Computed properties of PbLaFeTiO6 (F-43m)

This crystal was modelled from BaLaFeTiO6 (F-43m) by replacing Ba by Pb.

Structure relaxed by r2SCAN in the program VASP. Also run on that structure: SCAN (VASP). Relaxed separately: PBEsol (VASP) and the machine-learned potential MACE-MPA-0.

Computing times, on virtual CPUs of a shared Intel Xeon server
Method | k-points | One run
r2SCAN (VASP) | 7×7×7 | not given
r2SCAN (GPAW) | 7×7×7 | 4.6 min on 8 CPUs
PBEsol (VASP) | 7×7×7 | not given
SCAN (VASP) | 7×7×7 | not given
MACE-MPA-0 | n/a | under 1 s on 1 CPU
One run is the wall time to compute the 10-atom cell from scratch, at fixed geometry with those k-points, plus any analysis of its bands, orbitals and charges, which differs between methods.

A machine-learned potential finds that this structure, once disturbed, distorts and gains at least 20 meV per atom. Spin-orbit coupling is left out of the properties listed below, though the crystal holds Pb. The density of states is a broadened average over interpolated bands, and can be 20% or more from the value at the Fermi level itself. The spins were started parallel, and another order may lie lower. A review of the runs doubts the band gap, density of states and spin moment per atom from SCAN (VASP), as the run may have ended in a false, metastable or unconverged electronic or spin state.

The crystal is cubic (F-43m). Its primitive cell in POSCAR format:
PbLaFeTiO6
1.0
0 3.9318 3.9318
3.9318 0 3.9318
3.9318 3.9318 0
O Ti Fe Pb La
6 1 1 1 1
Direct
0.7474 0.7474 0.2526
0.2526 0.2526 0.7474
0.7474 0.2526 0.7474
0.2526 0.7474 0.2526
0.2526 0.7474 0.7474
0.7474 0.2526 0.2526
0.5 0.5 0.5
0 0 0
0.25 0.25 0.25
0.75 0.75 0.75

Property | Method and value
Band gap (eV) | r2SCAN gives 0.95, PBEsol gives 0.00, SCAN gives 0.00
Formation energy (eV/atom) | r2SCAN gives −2.653
Spin moment per atom (μB) | r2SCAN gives 0.50, PBEsol gives 0.10, SCAN gives 0.21
Volume per atom (Å³) | r2SCAN gives 12.16, MACE-MPA-0 gives 12.49
Density of states at E_F (states/eV per atom) | PBEsol gives 0.40, SCAN gives 0.66

In r2SCAN the valence edge is mainly O p and Fe d; the conduction edge is mainly Fe d and Ti d.

At 0 K, MACE-MPA-0 finds it unstable, with imaginary vibration at the zone centre (down to 189i cm⁻¹).